Relaxed structures: Ga3NP2

A uniaxial stress strained Ga3NP2 along [001]. Positive strain is tensile. The atoms and the rest of the lattice relaxed, so that the only stress is the imposed one.

Ga3NP2 (I-4m2), -1% uniaxial strain along [001], relaxed in r2SCAN (VASP):
{"group": "I-4m2", "cell": {"a": 3.663, "c": 15.106}, "sites": [["Ga", "2a", 0, 0, 0], ["Ga", "4e", 0, 0, 0.3145], ["N", "2c", 0, 0.5, 0.25], ["P", "4f", 0, 0.5, 0.5926]]}

Ga3NP2 (I-4m2), -1% uniaxial strain along [001], relaxed in PBEsol (Quantum ESPRESSO):
{"group": "I-4m2", "cell": {"a": 3.654, "c": 15.064}, "sites": [["Ga", "2a", 0, 0, 0], ["Ga", "4e", 0, 0, 0.314], ["N", "2c", 0, 0.5, 0.25], ["P", "4f", 0, 0.5, 0.5928]]}

Ga3NP2 (I-4m2), -2% uniaxial strain along [001], relaxed in r2SCAN (VASP):
{"group": "I-4m2", "cell": {"a": 3.674, "c": 14.954}, "sites": [["Ga", "2a", 0, 0, 0], ["Ga", "4e", 0, 0, 0.3141], ["N", "2c", 0, 0.5, 0.25], ["P", "4f", 0, 0.5, 0.5928]]}

Ga3NP2 (I-4m2), -2% uniaxial strain along [001], relaxed in PBEsol (Quantum ESPRESSO):
{"group": "I-4m2", "cell": {"a": 3.666, "c": 14.912}, "sites": [["Ga", "2a", 0, 0, 0], ["Ga", "4e", 0, 0, 0.3137], ["N", "2c", 0, 0.5, 0.25], ["P", "4f", 0, 0.5, 0.5929]]}

Ga3NP2 (I-4m2), -3% uniaxial strain along [001], relaxed in r2SCAN (VASP):
{"group": "I-4m2", "cell": {"a": 3.686, "c": 14.801}, "sites": [["Ga", "2a", 0, 0, 0], ["Ga", "4e", 0, 0, 0.3138], ["N", "2c", 0, 0.5, 0.25], ["P", "4f", 0, 0.5, 0.593]]}

Ga3NP2 (I-4m2), -3% uniaxial strain along [001], relaxed in PBEsol (Quantum ESPRESSO):
{"group": "I-4m2", "cell": {"a": 3.678, "c": 14.76}, "sites": [["Ga", "2a", 0, 0, 0], ["Ga", "4e", 0, 0, 0.3134], ["N", "2c", 0, 0.5, 0.25], ["P", "4f", 0, 0.5, 0.5931]]}

Ga3NP2 (I-4m2), -3% uniaxial strain along [001], other dimensions held, relaxed in r2SCAN (VASP):
{"group": "I-4m2", "cell": {"a": 3.651, "c": 14.801}, "sites": [["Ga", "2a", 0, 0, 0], ["Ga", "4e", 0, 0, 0.3138], ["N", "2c", 0, 0.5, 0.25], ["P", "4f", 0, 0.5, 0.5929]]}

Ga3NP2 (I-4m2), -3% uniaxial strain along [001], other dimensions held, relaxed in PBEsol (Quantum ESPRESSO):
{"group": "I-4m2", "cell": {"a": 3.642, "c": 14.76}, "sites": [["Ga", "2a", 0, 0, 0], ["Ga", "4e", 0, 0, 0.3133], ["N", "2c", 0, 0.5, 0.25], ["P", "4f", 0, 0.5, 0.5931]]}
